LaYCu2O4 (C2/m)

The starting structure is that of LaCuO2 (R-3m), with half of the La replaced by Y in one ordered arrangement.

Structure relaxed by PBE in the program VASP. Relaxed separately: the machine-learned potential SevenNet-0.

Computing times, on virtual CPUs of a shared server
Method | k-points | One run
PBE (VASP) | 7×7×4 | 2.4 min on 6 CPUs
SevenNet-0 | n/a | under 1 s on 1 CPU
One run is the wall time to compute the 8-atom cell from scratch, at fixed geometry with those k-points, plus any analysis of its bands, orbitals and charges, which differs between methods.

Property | PBE | SevenNet-0
Band gap (eV) | 2.56 | n/a
Formation energy (eV/atom) | −2.370 | −2.378
Volume per atom (Å³) | 16.99 | 17.03
Bulk modulus (GPa) | n/a | 104
Harmonic-mean electron mass (m_e) | 0.755 | n/a
Harmonic-mean hole mass (m_e) | 2.01 | n/a

In PBE the gap is indirect; the valence edge is mainly Cu d and O p.

At 0 K, SevenNet-0 finds no imaginary vibration in a supercell of 64 atoms.

The crystal is monoclinic (C2/m). Its primitive cell in fractional coordinates:
a, b, c = 6.093, 6.093, 6.432 Å; α, β, γ = 99.93°, 99.93°, 35.35°
O 0.5899 0.5899 0.6814
O 0.4101 0.4101 0.3186
O 0.0901 0.0901 0.2125
O 0.9099 0.9099 0.7875
Cu 0.7496 0.7496 0.7281
Cu 0.2504 0.2504 0.2719
Y 0 0 0.5
La 0.5 0.5 0

La has 6 O at 2.42 to 2.46 Å; Y has 6 O at 2.28 to 2.33 Å.